Relaxed structures: CoPt4

In CoPt4, a fraction x of the Co atoms was replaced by Cu. Every composition used one cell of 10 atoms with 2 of these sites, and the atoms and the lattice relaxed.

CoPt4 (started in I4/mmm), spin-polarized, relaxed in HSE06:
{"group": "Fmmm", "cell": {"a": 3.884, "b": 3.887, "c": 19.593}, "sites": [["Co", "4a", 0, 0, 0], ["Pt", "8i", 0, 0, 0.1997], ["Pt", "8i", 0, 0, 0.4047]]}

CoCuPt8 (Cmmm), spin-polarized, relaxed in PBEsol:
{"group": "Cmmm", "cell": {"a": 3.869, "b": 19.055, "c": 3.872}, "sites": [["Co", "2c", 0, 0.5, 0.5], ["Cu", "2a", 0, 0, 0], ["Pt", "4i", 0, 0.1976, 0], ["Pt", "4i", 0, 0.4082, 0], ["Pt", "4j", 0, 0.0919, 0.5], ["Pt", "4j", 0, 0.3024, 0.5]]}

CoCuPt8 (Cmmm), spin-polarized, relaxed in HSE06 (doubtful):
{"group": "Cmmm", "cell": {"a": 3.902, "b": 19.351, "c": 3.891}, "sites": [["Co", "2c", 0, 0.5, 0.5], ["Cu", "2a", 0, 0, 0], ["Pt", "4i", 0, 0.1977, 0], ["Pt", "4i", 0, 0.406, 0], ["Pt", "4j", 0, 0.0954, 0.5], ["Pt", "4j", 0, 0.2998, 0.5]]}

CuPt4 (Fmmm), relaxed in r2SCAN:
{"group": "Fmmm", "cell": {"a": 3.905, "b": 3.907, "c": 19.084}, "sites": [["Cu", "4a", 0, 0, 0], ["Pt", "8i", 0, 0, 0.1979], ["Pt", "8i", 0, 0, 0.407]]}

CuPt4 (Fmmm), relaxed in PBEsol:
{"group": "Fmmm", "cell": {"a": 3.887, "b": 3.888, "c": 18.952}, "sites": [["Cu", "4a", 0, 0, 0], ["Pt", "8i", 0, 0, 0.1979], ["Pt", "8i", 0, 0, 0.4069]]}
